Computed properties of Co4Pd3Pt (Cm)

This crystal was modelled from CoPt (Cmcm) by replacing 75% of the Pt by Pd in an ordered pattern.

Method
PBEsol: plane-wave DFT (VASP), gave the structure
PET-OMat-S: machine-learned potential, relaxed for itself
r2SCAN: meta-GGA DFT (VASP), at the PBEsol geometry

Computing times, on virtual CPUs of a shared Intel Xeon server
Method | k-points | One run
PBEsol (VASP) | 8×8×7 | not given
r2SCAN (VASP) | 8×8×7 | not given
PET-OMat-S | n/a | under 1 s on 1 CPU
PBEsol+DMFT (w2dynamics) | 8×8×8 | 19 min on 16 CPUs
One run is the wall time to compute the 8-atom cell from scratch, at fixed geometry with those k-points, plus any analysis of its bands, orbitals and charges, which differs between methods. DMFT's k-points and times are for primitive cells, which can have fewer atoms, and one run covers its bands and all the iterations of its loop.

The density of states is a broadened average over interpolated bands, and can be 20% or more from the value at the Fermi level itself. The spins were started parallel, and another order may lie lower.

Structure
The crystal is monoclinic (Cm). Its primitive cell in fractional coordinates:
a, b, c = 4.792, 4.792, 5.013 Å; α, β, γ = 98.27°, 81.73°, 66.78°
Co 0.407 0.3434 0.8737
Co 0.9066 0.843 0.8737
Co 0.5975 0.6525 0.1272
Co 0.0895 0.1605 0.1229
Pd 0.538 0.2094 0.3435
Pd 0.0406 0.712 0.3435
Pd 0.9612 0.2888 0.6535
Pt 0.4596 0.7904 0.6621

Stability
At 0 K, PET-OMat-S finds no imaginary vibration in a supercell of 64 atoms.

Properties
Method | Spin moment per atom (μB) | Volume per atom (Å³) | Bulk modulus (GPa) | Density of states within 0.4 eV of E_F (states/eV per atom)
PBEsol | 1.10 | 12.76 | n/a | 1.05
PET-OMat-S | n/a | 13.37 | 174 | n/a
r2SCAN | 1.19 | n/a | n/a | 0.82

It has no band gap in PBEsol, and the states at the Fermi level are mainly Co d and Pd d. Dynamical mean-field theory (PBEsol+DMFT in w2dynamics; U = 7.3 eV and J = 0.88 eV on Co d; U = 5.1 eV and J = 0.7 eV on Pd d) describes the paramagnet at 600 K. Such results depend on U and J. The paramagnet is a metal whose quasiparticles are damped, so its mass enhancement is rough. It has a mass enhancement of 4.0 and unscreened d moments of up to 1.6 μB.